Relaxed structures from a DFT study of interstitial P in MoSi2 (P6222)

They can include metastable forms and reference structures, such as a clean host or a free molecule. Learned potentials proposed many of the starting structures, and made any amorphous part.

A periodic cell (Mo24PSi48, charge -3, atomic moments summing to 1.6 μB), relaxed in r2SCAN:
73
Lattice="0 -7.9397 -6.5772 0 -7.9397 6.5772 -9.1679 0 -6.5772" pbc="T T T"
Si -7.991 -8.526 -10.982
Mo -8.247 -5.82 -10.643
Mo -8.018 -9.912 -8.745
Si -5.732 -8.654 -8.657
Si -8.075 -7.292 -8.703
Mo -5.716 -5.885 -8.678
Si -7.999 -4.509 -8.664
Si -6.79 -12.939 -6.869
Si -9.077 -14.586 -6.575
Mo -9.122 -11.933 -6.593
Si -4.549 -9.231 -6.553
Mo -2.28 -7.937 -6.572
Si -4.545 -6.636 -6.58
Si -6.861 -2.71 -6.619
Mo -4.564 -11.846 -6.537
Si -6.863 -10.546 -6.535
Mo -6.874 -7.941 -6.539
Si -6.887 -5.264 -6.545
P -6.705 -14.545 -5.465
Si -8.016 -11.276 -4.373
Si -3.383 -11.253 -4.382
Mo -5.701 -9.894 -4.388
Mo -1.12 -9.907 -4.384
Si -8.052 -8.594 -4.391
Si -3.421 -8.575 -4.383
Si -5.701 -7.279 -4.418
Si -1.134 -7.264 -4.386
Mo -3.419 -5.952 -4.426
Mo -8.028 -5.949 -4.415
Si -5.744 -4.576 -4.394
Si -7.989 -3.27 -4.401
Si -3.415 -3.325 -4.38
Mo -5.72 -1.935 -4.39
Si -5.764 -12.512 -4.305
Si -1.198 -4.597 -4.341
Si -5.37 -15.312 -4.024
Mo -8.124 -9.961 -2.268
Si -5.567 -8.593 -2.31
Si -8.072 -7.31 -2.263
Mo -5.667 -5.943 -2.28
Si -8.047 -4.611 -2.292
Si -3.426 -15.219 -2.178
Mo -1.143 -13.897 -2.204
Si -3.401 -12.554 -2.185
Si -1.156 -11.252 -2.186
Si -5.747 -11.228 -2.184
Mo -3.379 -9.94 -2.22
Si -1.107 -8.591 -2.203
Si -3.418 -7.272 -2.196
Si -3.42 -4.623 -2.174
Si -5.733 -3.298 -2.211
Si -1.176 -3.304 -2.194
Mo -3.436 -1.961 -2.194
Mo -1.234 -5.962 -2.097
Mo -6.864 -8.238 -0.356
Si -4.569 -6.683 -0.059
Si -2.263 -13.208 0
Mo -4.575 -11.886 0.022
Si -2.283 -10.618 -0.01
Si -4.574 -9.251 -0.043
Si -0.011 -9.237 -0.009
Mo -2.267 -7.97 -0.003
Si -0.006 -6.64 0.014
Si -2.313 -5.239 0.018
Mo -0.005 -3.951 0.032
Si -2.276 -2.648 -0.005
Si -0.004 -1.307 -0.009
Mo -1.164 -9.925 2.142
Si -3.384 -8.642 2.137
Si -1.128 -7.291 2.183
Mo -3.366 -5.934 2.18
Si -1.153 -4.603 2.199
Si -1.132 -8.602 4.382

A periodic cell (Mo24PSi48, charge -1), relaxed in r2SCAN:
73
Lattice="0 -7.9397 -6.5772 0 -7.9397 6.5772 -9.1679 0 -6.5772" pbc="T T T"
Si -8.027 -8.54 -10.962
Mo -8.284 -5.822 -10.637
Mo -8.032 -9.939 -8.752
Si -5.745 -8.643 -8.673
Si -8.098 -7.304 -8.701
Mo -5.712 -5.927 -8.688
Si -8.01 -4.518 -8.66
Si -6.8 -12.921 -6.892
Si -9.118 -14.597 -6.572
Mo -9.142 -11.948 -6.582
Mo -4.585 -11.873 -6.551
Si -4.57 -9.244 -6.557
Mo -6.882 -7.94 -6.553
Mo -2.292 -7.947 -6.576
Si -4.557 -6.649 -6.578
Mo -4.589 -3.954 -6.559
Si -6.88 -2.719 -6.632
Si -6.882 -10.548 -6.53
Si -6.896 -5.277 -6.549
P -6.787 -14.5 -5.487
Si -8.033 -11.278 -4.367
Si -3.406 -11.265 -4.388
Mo -5.718 -9.901 -4.393
Mo -1.142 -9.93 -4.386
Si -8.057 -8.605 -4.389
Si -3.444 -8.591 -4.385
Si -5.71 -7.29 -4.421
Si -1.165 -7.278 -4.379
Mo -8.032 -5.956 -4.402
Mo -3.44 -5.96 -4.417
Si -5.762 -4.595 -4.397
Si -8.012 -3.278 -4.407
Si -3.435 -3.33 -4.38
Mo -5.76 -1.939 -4.389
Si -5.798 -12.527 -4.307
Si -1.233 -4.605 -4.332
Si -5.417 -15.295 -4.087
Mo -8.11 -9.962 -2.26
Si -5.593 -8.614 -2.309
Si -8.089 -7.321 -2.254
Mo -5.688 -5.95 -2.282
Si -8.076 -4.62 -2.295
Si -3.448 -15.233 -2.183
Mo -1.163 -13.91 -2.212
Si -3.416 -12.567 -2.185
Si -1.176 -11.267 -2.182
Si -5.749 -11.235 -2.188
Mo -3.397 -9.954 -2.227
Si -1.125 -8.607 -2.202
Si -3.424 -7.288 -2.201
Si -3.428 -4.637 -2.181
Si -5.748 -3.304 -2.22
Si -1.188 -3.321 -2.186
Mo -3.467 -1.979 -2.196
Mo -1.25 -5.976 -2.098
Mo -6.856 -8.231 -0.335
Si -4.568 -6.719 -0.075
Si -2.284 -13.22 0.001
Si -2.295 -10.624 -0.005
Si -4.582 -9.266 -0.042
Si -0.024 -9.248 -0.002
Mo -2.276 -7.985 0.004
Si -0.019 -6.65 0.016
Si -2.329 -5.255 0.019
Mo -0.017 -3.971 0.032
Si -2.292 -2.663 -0.006
Si -0.019 -1.318 -0.002
Si -3.403 -8.647 2.144
Mo -1.179 -9.932 2.167
Si -1.143 -7.302 2.184
Mo -3.409 -5.961 2.181
Si -1.171 -4.621 2.199
Si -1.139 -8.609 4.387

A periodic cell (Mo24PSi48, charge -2, atomic moments summing to 0.7 μB), relaxed in r2SCAN:
73
Lattice="0 -7.9397 -6.5772 0 -7.9397 6.5772 -9.1679 0 -6.5772" pbc="T T T"
Si -8 -8.527 -10.978
Mo -8.255 -5.819 -10.646
Mo -8.012 -9.921 -8.753
Si -5.726 -8.652 -8.655
Si -8.074 -7.29 -8.704
Mo -5.707 -5.895 -8.685
Si -7.999 -4.512 -8.665
Si -6.79 -12.936 -6.867
Si -9.081 -14.584 -6.575
Mo -9.118 -11.927 -6.591
Si -4.546 -9.232 -6.554
Mo -2.279 -7.935 -6.572
Si -4.543 -6.635 -6.581
Si -6.863 -2.708 -6.626
Mo -4.569 -11.85 -6.542
Si -6.863 -10.544 -6.534
Mo -6.872 -7.934 -6.544
Si -6.883 -5.263 -6.548
P -6.722 -14.532 -5.468
Si -8.015 -11.274 -4.371
Si -3.386 -11.253 -4.385
Mo -5.697 -9.891 -4.39
Mo -1.121 -9.912 -4.383
Si -8.043 -8.599 -4.391
Si -3.422 -8.576 -4.384
Si -5.694 -7.278 -4.419
Si -1.139 -7.264 -4.384
Mo -8.016 -5.944 -4.404
Mo -3.42 -5.95 -4.421
Si -5.743 -4.58 -4.396
Si -7.992 -3.268 -4.404
Si -3.413 -3.324 -4.379
Mo -5.737 -1.937 -4.373
Si -5.769 -12.511 -4.312
Si -1.205 -4.597 -4.337
Si -5.38 -15.307 -4.036
Mo -8.114 -9.96 -2.264
Si -5.573 -8.595 -2.311
Si -8.076 -7.312 -2.262
Mo -5.672 -5.934 -2.284
Si -8.045 -4.609 -2.29
Si -3.426 -15.22 -2.178
Mo -1.14 -13.896 -2.211
Si -3.397 -12.553 -2.182
Si -1.156 -11.253 -2.184
Si -5.742 -11.222 -2.188
Mo -3.383 -9.939 -2.226
Si -1.107 -8.592 -2.203
Si -3.413 -7.272 -2.198
Si -3.418 -4.625 -2.176
Si -5.731 -3.297 -2.213
Si -1.173 -3.308 -2.189
Mo -3.433 -1.962 -2.2
Mo -1.235 -5.965 -2.098
Mo -6.859 -8.23 -0.355
Si -4.568 -6.696 -0.069
Si -2.262 -13.209 0.001
Mo -4.574 -11.879 0.022
Si -2.28 -10.611 -0.007
Si -4.576 -9.252 -0.042
Si -0.009 -9.235 -0.008
Mo -2.265 -7.972 0.001
Si -0.003 -6.64 0.016
Si -2.315 -5.242 0.022
Mo -0.003 -3.962 0.033
Si -2.275 -2.651 -0.005
Si -0.003 -1.306 -0.006
Si -3.384 -8.643 2.141
Mo -1.159 -9.923 2.153
Si -1.128 -7.291 2.184
Mo -3.385 -5.946 2.191
Si -1.155 -4.607 2.201
Si -1.129 -8.601 4.386

A periodic cell (Mo24PSi48, charge -1), relaxed in r2SCAN:
73
Lattice="0 -7.9397 -6.5772 0 -7.9397 6.5772 -9.1679 0 -6.5772" pbc="T T T"
Si -8.092 -8.59 -10.933
Mo -8.023 -9.949 -8.779
Si -5.721 -8.649 -8.76
Mo -5.769 -5.99 -8.805
Si -8.041 -7.303 -8.741
Si -7.998 -4.64 -8.731
Si -4.655 -6.789 -6.779
Mo -2.286 -8.025 -6.69
Mo -9.158 -11.898 -6.597
Si -6.881 -10.622 -6.577
Si -4.593 -9.291 -6.551
Mo -6.876 -8.009 -6.582
Si -6.854 -5.258 -6.568
Si -6.878 -2.676 -6.558
Si -6.94 -13.217 -6.535
Si -9.093 -6.704 -6.492
Mo -9.145 -3.924 -6.489
Mo -4.613 -11.906 -6.449
Mo -3.462 -5.959 -4.951
Mo -8.078 -13.902 -4.397
Si -8.048 -11.282 -4.376
Si -3.396 -11.245 -4.374
Mo -5.763 -9.944 -4.379
Mo -1.163 -9.882 -4.352
Si -8.011 -8.611 -4.376
Si -3.453 -8.546 -4.414
Si -5.69 -7.263 -4.429
Si -1.215 -7.219 -4.392
Mo -7.97 -5.982 -4.391
Si -5.66 -4.694 -4.394
Si -1.194 -4.68 -4.417
Si -3.435 -3.416 -4.406
Si -7.962 -3.339 -4.361
Mo -5.727 -2.034 -4.35
Si -5.741 -15.302 -4.334
Si -5.804 -12.567 -4.34
P -3.137 -6.191 -2.819
Si -3.448 -15.277 -2.236
Mo -1.105 -13.9 -2.227
Si -3.429 -12.555 -2.232
Si -5.787 -11.265 -2.199
Si -1.163 -11.233 -2.189
Mo -3.439 -9.952 -2.223
Mo -8.027 -9.947 -2.185
Si -5.869 -8.643 -2.242
Si -1.149 -8.536 -2.17
Si -8.038 -7.277 -2.157
Si -7.993 -4.656 -2.182
Si -5.755 -3.383 -2.182
Si -1.115 -3.351 -2.19
Mo -3.456 -2.037 -2.222
Mo -5.782 -5.994 -2.022
Mo -0.986 -5.936 -1.963
Si -3.356 -4.389 -1.829
Si -3.851 -7.691 -1.647
Si -2.228 -13.123 -0.192
Mo -4.596 -11.855 -0.112
Si -0.019 -14.626 0.006
Si -2.282 -10.602 0.03
Si -0.002 -9.281 -0.001
Si -2.246 -2.64 0.019
Si -0.009 -1.323 0.028
Si -4.636 -9.346 0.055
Mo -6.891 -7.999 0.077
Mo -2.253 -7.998 0.125
Si -2.236 -5.304 0.145
Si -4.658 -6.571 0.201
Mo -1.121 -9.955 2.215
Si -3.469 -8.653 2.202
Si -1.089 -7.32 2.237
Mo -3.43 -5.976 2.245
Si -1.14 -4.583 2.233
Si -1.082 -8.627 4.383

A periodic cell (Mo24PSi48, charge -1), relaxed in r2SCAN:
73
Lattice="0 -7.9397 -6.5772 0 -7.9397 6.5772 -9.1679 0 -6.5772" pbc="T T T"
Si -8.464 -8.558 -10.53
Si -8.014 -4.561 -8.754
Mo -8.054 -9.979 -8.687
Mo -5.704 -5.902 -8.683
Si -5.725 -8.675 -8.635
Si -8.031 -7.205 -8.633
Si -9.11 -14.583 -6.678
Si -9.114 -1.272 -6.655
Si -6.9 -13.354 -6.641
Mo -9.16 -11.984 -6.613
Si -6.869 -10.7 -6.575
Si -4.55 -9.251 -6.573
Mo -6.875 -7.94 -6.561
Mo -2.278 -7.935 -6.592
Si -4.547 -6.652 -6.601
Si -6.884 -5.183 -6.573
Mo -9.159 -3.938 -6.595
Si -6.85 -2.526 -6.64
Mo -5.712 -9.965 -4.457
Si -8.049 -8.628 -4.472
Si -5.702 -7.254 -4.473
Si -1.191 -7.191 -4.457
Mo -8.042 -5.917 -4.453
Mo -3.412 -5.945 -4.471
Si -5.782 -12.63 -4.42
Si -8.027 -11.312 -4.423
Si -3.436 -11.282 -4.431
Mo -1.161 -9.935 -4.438
Si -3.435 -8.589 -4.42
Si -5.726 -4.57 -4.423
Si -1.156 -4.611 -4.396
Si -7.972 -3.252 -4.423
Si -3.431 -3.329 -4.397
Mo -8.09 -13.863 -4.229
Mo -5.666 -2.02 -4.228
Si -5.3 -15.251 -3.954
Mo -8.09 -9.96 -2.357
Si -5.546 -8.598 -2.442
Si -8.212 -7.288 -2.44
Mo -5.664 -5.922 -2.359
Mo -1.203 -13.893 -2.269
Mo -3.386 -9.931 -2.267
Si -3.405 -15.228 -2.181
Si -3.421 -12.543 -2.208
Si -1.167 -11.279 -2.209
Si -5.784 -11.243 -2.234
Si -1.187 -8.595 -2.178
Si -3.427 -7.249 -2.22
Mo -1.196 -5.964 -2.17
Si -7.972 -4.64 -2.232
Si -3.426 -4.627 -2.23
Si -5.744 -3.381 -2.179
Si -1.161 -3.318 -2.23
Mo -3.393 -1.98 -2.171
Mo -6.875 -7.939 -0.641
Si -4.641 -9.237 -0.101
Si -4.637 -6.669 -0.077
Si -2.275 -13.205 -0.037
Mo -4.591 -11.838 -0.035
Si -2.309 -10.617 -0.035
Si -0.036 -9.23 -0.023
Mo -2.304 -7.946 -0.012
Si -0.033 -6.63 0.007
Si -2.316 -5.259 -0.039
Mo -4.592 -4.003 -0.019
Si -2.268 -2.683 -0.041
P -6.877 -7.947 1.51
Mo -1.172 -9.937 2.108
Si -3.4 -8.687 2.124
Mo -3.427 -5.947 2.14
Si -1.149 -4.599 2.149
Si -1.15 -7.294 2.155
Si -1.161 -8.634 4.358

A periodic cell (Mo24PSi48, charge -2, atomic moments summing to 0.8 μB), relaxed in r2SCAN:
73
Lattice="0 -7.9397 -6.5772 0 -7.9397 6.5772 -9.1679 0 -6.5772" pbc="T T T"
Si -8.09 -8.538 -10.995
Si -5.696 -8.637 -8.791
Si -8.03 -7.307 -8.759
Mo -5.753 -5.968 -8.777
Si -8.01 -4.644 -8.751
Mo -8.017 -9.941 -8.737
Si -6.95 -2.746 -6.698
Si -6.905 -13.239 -6.576
Mo -9.164 -11.928 -6.557
Si -9.166 -6.668 -6.576
Si -4.579 -6.628 -6.584
Si -6.896 -5.297 -6.577
Mo -4.557 -11.941 -6.475
Si -6.921 -10.551 -6.46
Si -4.584 -9.206 -6.514
Mo -6.877 -7.955 -6.547
Mo -2.272 -7.842 -6.48
Mo -6.008 -1.798 -4.733
Si -3.24 -3.499 -4.635
Si -5.749 -15.209 -4.39
Mo -8.024 -13.883 -4.364
Si -5.768 -12.576 -4.379
Si -8.022 -11.274 -4.356
Mo -5.739 -9.913 -4.358
Mo -1.132 -9.915 -4.365
Si -8.067 -8.584 -4.376
Si -3.452 -8.572 -4.367
Si -5.711 -7.28 -4.389
Si -1.125 -7.266 -4.362
Mo -8.059 -5.989 -4.408
Si -5.79 -4.593 -4.435
Si -8.017 -3.306 -4.409
Si -3.419 -11.263 -4.338
Mo -3.43 -5.955 -4.347
Si -1.112 -4.644 -4.333
P -4.684 -2.741 -3.253
Si -3.461 -15.235 -2.181
Mo -1.169 -13.902 -2.211
Si -3.412 -12.586 -2.183
Si -5.767 -11.27 -2.225
Si -1.174 -11.275 -2.204
Mo -8.052 -9.933 -2.214
Mo -3.439 -9.917 -2.215
Si -5.721 -8.564 -2.204
Si -1.114 -8.589 -2.195
Si -8.082 -7.277 -2.223
Si -3.48 -7.285 -2.186
Mo -5.745 -5.966 -2.24
Mo -1.124 -5.993 -2.175
Si -8.084 -4.673 -2.237
Si -1.161 -3.306 -2.153
Si -3.369 -4.614 -2.111
Mo -3.192 -1.862 -1.864
Si -6.009 -3.551 -1.839
Mo -4.61 -11.936 -0.066
Si -2.267 -10.574 -0.081
Si -4.611 -9.206 -0.073
Mo -6.912 -7.818 -0.101
Si -0.001 -14.56 -0.007
Si -2.291 -13.226 0.016
Si -0.022 -9.241 0.004
Mo -2.307 -7.954 -0.013
Si -4.59 -6.624 0.007
Si -2.29 -5.311 0.018
Mo 0 -4.017 0.011
Si -0.003 -1.263 0.006
Si -2.206 -2.746 0.119
Mo -1.186 -9.932 2.169
Si -3.508 -8.632 2.199
Si -1.166 -7.314 2.198
Mo -3.432 -5.967 2.204
Si -1.161 -4.643 2.19
Si -1.101 -8.566 4.436

A periodic cell (Mo24PSi48, charge -2, atomic moments summing to 0.8 μB), relaxed in r2SCAN:
73
Lattice="0 -7.9397 -6.5772 0 -7.9397 6.5772 -9.1679 0 -6.5772" pbc="T T T"
Si -8.14 -8.585 -10.803
Si -8.029 -4.671 -8.767
Mo -8.04 -9.902 -8.732
Si -5.694 -8.59 -8.715
Si -8.054 -7.26 -8.728
Mo -5.71 -5.939 -8.734
Si -6.88 -13.289 -6.6
Si -6.86 -10.633 -6.607
Si -4.564 -9.214 -6.574
Mo -6.873 -7.919 -6.581
Mo -2.286 -7.934 -6.575
Si -4.54 -6.621 -6.61
Si -6.879 -5.196 -6.592
Si -6.914 -2.567 -6.556
Si -9.142 -1.298 -6.567
Si -9.146 -14.6 -6.532
Si -7.979 -11.357 -4.503
Mo -5.7 -9.956 -4.478
Si -5.741 -7.16 -4.521
Si -5.745 -12.58 -4.388
Si -3.432 -11.25 -4.389
Mo -1.18 -9.915 -4.351
Si -8.063 -8.605 -4.404
Si -3.402 -8.579 -4.412
Si -1.154 -7.261 -4.383
Mo -8.023 -5.909 -4.444
Mo -3.409 -5.936 -4.44
Si -1.156 -4.602 -4.387
Si -5.716 -4.53 -4.412
Si -7.993 -3.276 -4.375
Si -3.433 -3.288 -4.394
Mo -8.06 -13.884 -4.329
Mo -5.672 -1.995 -4.286
Si -5.585 -15.216 -4.214
Si -5.246 -8.4 -2.617
Mo -8.219 -10.219 -2.424
Si -8.049 -6.904 -2.264
Mo -5.685 -5.816 -2.309
Si -3.428 -15.233 -2.191
Mo -1.131 -13.889 -2.177
Si -3.43 -12.529 -2.181
Si -1.171 -11.25 -2.183
Si -5.832 -11.224 -2.218
Mo -3.42 -9.914 -2.18
Si -1.142 -8.572 -2.167
Mo -1.163 -5.943 -2.169
Si -3.432 -4.582 -2.21
Si -7.933 -4.514 -2.19
Si -5.719 -3.304 -2.183
Si -1.238 -3.346 -2.195
Mo -3.411 -1.971 -2.155
Si -3.384 -7.132 -2.129
P -7.011 -8.564 -1.6
Si -2.282 -13.182 -0.002
Mo -4.613 -11.852 -0.022
Mo -0.003 -11.913 -0.024
Si -2.311 -10.597 -0.011
Si -4.634 -9.189 0.036
Si -0.012 -9.214 0.006
Mo -2.293 -7.891 0.007
Si -4.614 -6.625 0.05
Si -0.009 -6.63 0.008
Si -2.312 -5.25 0.011
Mo -4.575 -3.988 0.01
Si -2.27 -2.657 0.011
Mo -0.001 -3.932 0.052
Mo -6.89 -7.91 0.501
Mo -1.216 -9.91 2.105
Si -3.412 -8.604 2.189
Si -1.125 -7.29 2.21
Mo -3.4 -5.928 2.231
Si -1.167 -4.599 2.195
Si -1.104 -8.639 4.396

A periodic cell (Mo24PSi48, charge -3, atomic moments summing to 1.6 μB), relaxed in r2SCAN:
73
Lattice="0 -7.9397 -6.5772 0 -7.9397 6.5772 -9.1679 0 -6.5772" pbc="T T T"
Si -8.098 -8.592 -10.929
Mo -8.021 -9.944 -8.782
Si -5.718 -8.658 -8.766
Mo -5.768 -5.995 -8.806
Si -8.029 -7.308 -8.738
Si -7.986 -4.636 -8.726
Si -4.647 -6.791 -6.778
Mo -2.288 -8.032 -6.694
Si -6.882 -10.617 -6.582
Si -4.592 -9.291 -6.553
Mo -6.862 -8.006 -6.582
Si -6.845 -5.256 -6.555
Si -6.876 -2.676 -6.556
Si -6.954 -13.211 -6.528
Mo -4.607 -11.902 -6.454
Si -9.079 -6.716 -6.48
Mo -9.14 -3.92 -6.475
Mo -3.445 -5.969 -4.953
Mo -8.081 -13.9 -4.401
Si -8.051 -11.276 -4.379
Si -3.403 -11.247 -4.38
Mo -5.784 -9.937 -4.391
Mo -1.163 -9.874 -4.351
Si -8.012 -8.61 -4.373
Si -3.456 -8.549 -4.417
Si -5.686 -7.254 -4.416
Si -1.217 -7.22 -4.38
Mo -7.976 -5.975 -4.39
Si -5.633 -4.716 -4.362
Si -1.19 -4.68 -4.415
Si -3.422 -3.416 -4.418
Si -7.952 -3.344 -4.354
Si -5.737 -15.307 -4.337
Si -5.805 -12.559 -4.341
Mo -5.714 -2.043 -4.347
P -3.073 -6.199 -2.813
Mo -3.457 -9.98 -2.258
Si -3.452 -15.276 -2.242
Mo -1.112 -13.904 -2.228
Si -3.436 -12.553 -2.237
Si -5.785 -11.255 -2.202
Si -1.18 -11.227 -2.195
Mo -8.034 -9.953 -2.186
Si -5.87 -8.625 -2.239
Si -8.009 -4.649 -2.175
Si -5.765 -3.406 -2.184
Si -1.115 -3.359 -2.185
Mo -3.448 -2.042 -2.223
Si -1.154 -8.543 -2.147
Si -8.047 -7.274 -2.146
Mo -5.867 -5.989 -2.018
Mo -0.94 -5.937 -1.957
Si -3.372 -4.406 -1.846
Si -3.847 -7.683 -1.648
Si -2.229 -13.105 -0.195
Mo -4.597 -11.862 -0.11
Si -0.031 -14.631 0.009
Mo 0 -11.888 -0.015
Si -2.278 -10.571 -0.007
Si -4.641 -9.347 0.039
Si -0.004 -9.272 0.002
Si -2.247 -2.644 0.019
Si -0.011 -1.327 0.028
Mo -6.9 -8.017 0.094
Mo -2.191 -7.987 0.137
Si -2.235 -5.308 0.135
Si -4.681 -6.572 0.185
Mo -1.122 -9.956 2.217
Si -3.462 -8.65 2.191
Si -1.096 -7.305 2.236
Mo -3.452 -5.956 2.246
Si -1.155 -4.584 2.231
Si -1.083 -8.631 4.379

A periodic cell (Mo24PSi48, charge -2, atomic moments summing to 0.8 μB), relaxed in r2SCAN:
73
Lattice="0 -7.9397 -6.5772 0 -7.9397 6.5772 -9.1679 0 -6.5772" pbc="T T T"
Si -8.095 -8.594 -10.929
Mo -8.027 -9.941 -8.776
Si -5.717 -8.655 -8.761
Mo -5.762 -5.99 -8.809
Si -8.025 -7.306 -8.74
Si -7.984 -4.635 -8.725
Si -4.648 -6.791 -6.78
Mo -2.286 -8.031 -6.694
Si -6.878 -10.618 -6.577
Mo -6.868 -8.009 -6.579
Si -6.844 -5.254 -6.553
Si -6.877 -2.677 -6.552
Si -6.954 -13.207 -6.529
Mo -4.605 -11.901 -6.45
Si -4.591 -9.294 -6.549
Si -9.086 -6.711 -6.482
Mo -9.14 -3.923 -6.476
Mo -3.447 -5.965 -4.956
Mo -8.078 -13.902 -4.402
Si -8.048 -11.279 -4.375
Si -3.398 -11.24 -4.375
Mo -5.767 -9.943 -4.376
Si -8.013 -8.611 -4.37
Si -3.449 -8.544 -4.415
Si -5.683 -7.256 -4.421
Si -1.215 -7.215 -4.39
Mo -7.978 -5.983 -4.39
Si -5.635 -4.72 -4.362
Si -1.189 -4.682 -4.417
Si -3.432 -3.419 -4.41
Si -7.954 -3.344 -4.353
Si -5.737 -15.307 -4.337
Si -5.805 -12.561 -4.343
Mo -1.168 -9.875 -4.348
Mo -5.72 -2.04 -4.344
P -3.054 -6.188 -2.827
Si -3.449 -15.281 -2.241
Mo -1.113 -13.9 -2.229
Si -3.436 -12.554 -2.236
Si -5.784 -11.257 -2.195
Si -1.167 -11.228 -2.193
Mo -8.032 -9.951 -2.185
Mo -3.443 -9.947 -2.222
Si -5.877 -8.625 -2.237
Si -1.141 -8.529 -2.168
Si -8.007 -4.65 -2.177
Si -5.769 -3.405 -2.185
Si -1.116 -3.358 -2.187
Mo -3.448 -2.044 -2.223
Si -8.046 -7.275 -2.145
Mo -5.86 -5.987 -2.016
Mo -0.934 -5.937 -1.958
Si -3.387 -4.406 -1.851
Si -3.859 -7.663 -1.685
Si -2.228 -13.112 -0.197
Mo -4.598 -11.859 -0.109
Si -0.029 -14.631 0.008
Mo 0 -11.889 -0.018
Si -2.287 -10.595 0.024
Si -4.641 -9.34 0.045
Si -0.008 -9.281 0.001
Si -2.247 -2.645 0.017
Si -0.01 -1.329 0.029
Mo -6.904 -8.015 0.092
Mo -2.262 -7.996 0.115
Si -2.237 -5.3 0.13
Si -4.673 -6.572 0.182
Mo -1.123 -9.951 2.213
Si -3.469 -8.658 2.196
Si -1.095 -7.321 2.234
Mo -3.434 -5.975 2.234
Si -1.147 -4.585 2.232
Si -1.085 -8.635 4.382

A periodic cell (Mo54PSi108, charge -1), relaxed in r2SCAN:
163
Lattice="0 0 13.1544 13.7519 0 0 6.876 11.9095 0" pbc="T T T"
Mo 2.289 0.001 0.016
Mo 6.873 -0.001 0.001
Si 4.592 1.286 0.029
Si 9.163 1.305 0.01
Si 13.732 1.298 0.021
Si 6.882 2.652 0.012
Si 11.453 2.667 0.015
Mo 9.189 3.958 0.019
Si 11.449 5.26 0.024
Si 9.178 6.65 0.02
Si 13.702 6.651 0.039
Mo 11.459 7.944 0.008
Si 9.174 9.239 0.016
Si 13.745 9.253 0.013
Si 18.369 9.284 0.039
Si 6.888 10.608 0.024
Si 11.462 10.606 0.008
Si 16.035 10.628 0.028
Mo 18.33 11.908 0
Si 2.252 2.583 0.074
Mo 4.618 3.914 0.115
Mo 13.732 3.927 0.064
Si 6.939 5.233 0.084
Si 4.647 6.632 0.14
Mo 6.903 8.002 0.079
Mo 16.017 7.984 0.115
Si 15.958 5.353 0.188
Si 3.463 0.628 2.211
Si 12.62 0.646 2.21
Si 8.034 0.654 2.208
Mo 5.754 1.962 2.222
Mo 10.312 1.98 2.2
Mo 14.879 1.961 2.222
Si 3.399 3.293 2.216
Si 8.021 3.305 2.211
Si 12.559 3.308 2.214
Si 5.785 4.604 2.238
Si 10.331 4.619 2.216
Si 14.888 4.579 2.244
Mo 8.05 5.95 2.211
Mo 3.441 5.959 2.234
Mo 12.583 5.961 2.205
Si 5.736 7.327 2.235
Si 10.303 7.291 2.209
Si 14.834 7.308 2.235
Si 8.069 8.604 2.219
Si 12.606 8.604 2.208
Si 17.234 8.621 2.219
Mo 10.319 9.928 2.199
Mo 14.876 9.948 2.216
Mo 19.49 9.951 2.218
Si 7.998 11.261 2.211
Si 12.593 11.258 2.207
Si 17.168 11.279 2.208
Si 3.431 4.589 4.345
Si 17.193 7.326 4.348
Si 1.122 0.638 4.397
Si 5.703 0.638 4.401
Si 10.289 0.657 4.399
Mo 3.416 1.954 4.361
Mo 8.033 1.983 4.408
Mo 12.587 1.979 4.395
Si 5.779 3.297 4.386
Si 10.322 3.315 4.405
Si 14.898 3.286 4.398
Si 8.014 4.62 4.404
Si 12.562 4.615 4.39
Mo 14.853 5.945 4.354
Mo 5.763 5.968 4.357
Mo 10.312 5.956 4.402
Si 8.057 7.299 4.393
Si 12.605 7.292 4.402
Si 5.718 8.624 4.395
Si 10.296 8.596 4.402
Si 14.842 8.617 4.379
Mo 8.031 9.933 4.394
Mo 12.587 9.931 4.403
Mo 17.203 9.962 4.365
Si 10.329 11.255 4.4
Si 14.916 11.275 4.4
Si 19.493 11.271 4.396
Si 15.954 5.139 6.38
Si 4.654 6.754 6.392
Mo 4.589 3.902 6.471
Mo 16.022 8.016 6.463
Mo 6.869 0.005 6.599
Mo 11.453 0.005 6.592
Si 4.587 1.32 6.572
Si 9.159 1.304 6.598
Si 13.736 1.294 6.58
Si 2.286 2.62 6.575
Si 6.862 2.671 6.592
Si 11.442 2.665 6.59
Mo 13.712 3.939 6.56
Mo 9.163 3.975 6.596
Si 6.859 5.257 6.578
Si 11.454 5.272 6.588
Si 9.163 6.642 6.59
Si 13.765 6.66 6.58
Mo 11.455 7.941 6.592
Mo 6.902 7.973 6.56
Si 9.174 9.246 6.59
Si 13.752 9.247 6.582
Si 18.328 9.286 6.582
Si 6.876 10.611 6.583
Si 11.459 10.613 6.595
Si 16.033 10.604 6.568
Mo 9.164 11.908 6.59
Mo 17.158 5.974 8.194
Si 3.407 3.365 8.721
Si 14.925 4.664 8.715
Si 14.957 7.244 8.746
Si 5.679 7.258 8.723
Si 17.194 8.537 8.731
Si 12.616 0.644 8.776
Si 3.46 0.655 8.765
Si 8.036 0.656 8.783
Mo 5.714 2.019 8.795
Mo 10.31 1.984 8.788
Mo 14.872 1.969 8.765
Si 7.968 3.349 8.786
Si 12.587 3.33 8.777
Si 10.333 4.62 8.775
Si 5.662 4.707 8.753
Mo 12.622 5.949 8.761
Mo 7.997 5.967 8.763
Si 10.285 7.296 8.774
Si 8.029 8.586 8.781
Si 12.649 8.575 8.771
Mo 5.737 9.936 8.78
Mo 10.316 9.926 8.781
Mo 14.902 9.915 8.785
Si 17.161 11.249 8.764
Si 8 11.256 8.776
Si 12.581 11.268 8.783
P 3.729 5.753 10.327
Si 14.748 3.285 10.904
Si 1.121 0.638 10.968
Si 5.705 0.66 10.965
Si 10.273 0.662 10.97
Mo 3.412 1.94 10.964
Mo 8.012 1.989 10.97
Mo 12.591 1.981 10.97
Si 10.327 3.326 10.969
Si 5.734 3.393 10.977
Si 8.019 4.633 10.993
Si 12.576 4.649 10.994
Mo 10.318 5.958 10.966
Si 8.065 7.298 10.995
Si 12.625 7.275 10.971
Si 5.787 8.596 10.957
Si 10.304 8.59 10.968
Si 14.877 8.551 10.961
Mo 8.032 9.928 10.974
Mo 12.612 9.918 10.967
Mo 17.189 9.937 10.964
Si 10.338 11.242 10.97
Si 14.909 11.258 10.964
Si 19.507 11.26 10.971
Mo 14.838 5.929 11.122
Mo 5.891 6 11.18
Si 17.308 7.562 11.324
Si 3.032 4.23 11.491
